Relaxed structures: GeSi3

In GeSi3, a fraction x of the Ge atoms was replaced by Sn. Every composition used one cell of 12 atoms with 3 of these sites, and the atoms and the lattice relaxed.

GeSi3 (Cm), relaxed in PBEsol:
{"group": "Cm", "cell": {"a": 6.718, "b": 3.879, "c": 6.717, "beta": 109.45}, "sites": [["Ge", "2a", 0.25, 0, 0.75], ["Si", "2a", 0.1236, 0, 0.3708], ["Si", "2a", 0.1263, 0.5, 0.8792], ["Si", "2a", 0.25, 0.5, 0.25]]}

GeSi3 (Cm), relaxed in r2SCAN:
{"group": "Cm", "cell": {"a": 6.728, "b": 3.885, "c": 6.727, "beta": 109.46}, "sites": [["Ge", "2a", 0.25, 0.5, 0.2499], ["Si", "2a", 0.25, 0, 0.7501], ["Si", "2a", 0.3737, 0, 0.1211], ["Si", "2a", 0.3763, 0.5, 0.629]]}

SnGe2Si9 (Cm), relaxed in PBEsol:
{"group": "Cm", "cell": {"a": 6.807, "b": 11.792, "c": 6.806, "beta": 109.42}, "sites": [["Ge", "4b", 0.2503, 0.1656, 0.2502], ["Si", "2a", 0.249, 0, 0.7497], ["Si", "2a", 0.3561, 0, 0.1144], ["Si", "2a", 0.381, 0.5, 0.6478], ["Si", "4b", 0.25, 0.3308, 0.7502], ["Si", "4b", 0.376, 0.1659, 0.6275], ["Si", "4b", 0.3805, 0.3234, 0.1162], ["Sn", "2a", 0.2505, 0.5, 0.2497]]}

SnGe2Si9 (Cm), relaxed in r2SCAN:
{"group": "Cm", "cell": {"a": 6.821, "b": 11.816, "c": 6.819, "beta": 109.43}, "sites": [["Ge", "4b", 0.2501, 0.1657, 0.2498], ["Si", "2a", 0.249, 0, 0.75], ["Si", "2a", 0.3561, 0, 0.1148], ["Si", "2a", 0.381, 0.5, 0.6474], ["Si", "4b", 0.2502, 0.3308, 0.7504], ["Si", "4b", 0.376, 0.1659, 0.6273], ["Si", "4b", 0.3805, 0.3235, 0.1164], ["Sn", "2a", 0.2504, 0.5, 0.2498]]}

SnSi3 (Cm), relaxed in PBEsol:
{"group": "Cm", "cell": {"a": 6.986, "b": 4.033, "c": 7.018, "beta": 109.35}, "sites": [["Si", "2a", 0.1188, 0, 0.3564], ["Si", "2a", 0.1319, 0.5, 0.8959], ["Si", "2a", 0.2499, 0.5, 0.2495], ["Sn", "2a", 0.2494, 0, 0.7482]]}
